Relaxed structures: GeSi5N8

In GeSi5N8, every Si atom was replaced by Sn or Hf. Each began in the structure of GeSi5N8, and the atoms and the lattice relaxed within its symmetry.

GeSi5N8 (I-4), relaxed in PW91 (SIESTA):
{"group": "I-4", "cell": {"a": 6.563, "c": 6.614}, "sites": [["Ge", "2c", 0, 0.5, 0.25], ["N", "8g", 0.0327, 0.7797, 0.8463], ["N", "8g", 0.0339, 0.7288, 0.4123], ["Si", "2a", 0, 0, 0], ["Si", "8g", 0.1207, 0.2498, 0.627]]}

GeSn5N8 (I-4), relaxed in r2SCAN (our DFT code):
{"group": "I-4", "cell": {"a": 7.409, "c": 7.27}, "sites": [["Ge", "2c", 0, 0.5, 0.25], ["N", "8g", 0.0056, 0.7664, 0.8562], ["N", "8g", 0.011, 0.7181, 0.3813], ["Sn", "2a", 0, 0, 0], ["Sn", "8g", 0.1399, 0.2524, 0.6195]]}

GeHf5N8 (I-4), relaxed in PBE (our DFT code):
{"group": "I-4", "cell": {"a": 7.569, "c": 7.252}, "sites": [["Ge", "2c", 0, 0.5, 0.25], ["Hf", "2a", 0, 0, 0], ["Hf", "8g", 0.1471, 0.2526, 0.62], ["N", "8g", 0.0105, 0.7744, 0.8467], ["N", "8g", 0.0117, 0.7115, 0.3912]]}

GeHf5N8 (I-4), relaxed in r2SCAN (our DFT code):
{"group": "I-4", "cell": {"a": 7.44, "c": 6.607}, "sites": [["Ge", "2c", 0, 0.5, 0.25], ["Hf", "2a", 0, 0, 0], ["Hf", "8g", 0.1945, 0.2483, 0.6294], ["N", "8g", 0.0312, 0.2447, 0.8712], ["N", "8g", 0.0416, 0.269, 0.3597]]}

GeHf5N8 (I-4), relaxed in PW91 (SIESTA):
{"group": "I-4", "cell": {"a": 7.475, "c": 6.64}, "sites": [["Ge", "2c", 0, 0.5, 0.25], ["Hf", "2a", 0, 0, 0], ["Hf", "8g", 0.1927, 0.2493, 0.6298], ["N", "8g", 0.0318, 0.2475, 0.8745], ["N", "8g", 0.0417, 0.2631, 0.3575]]}
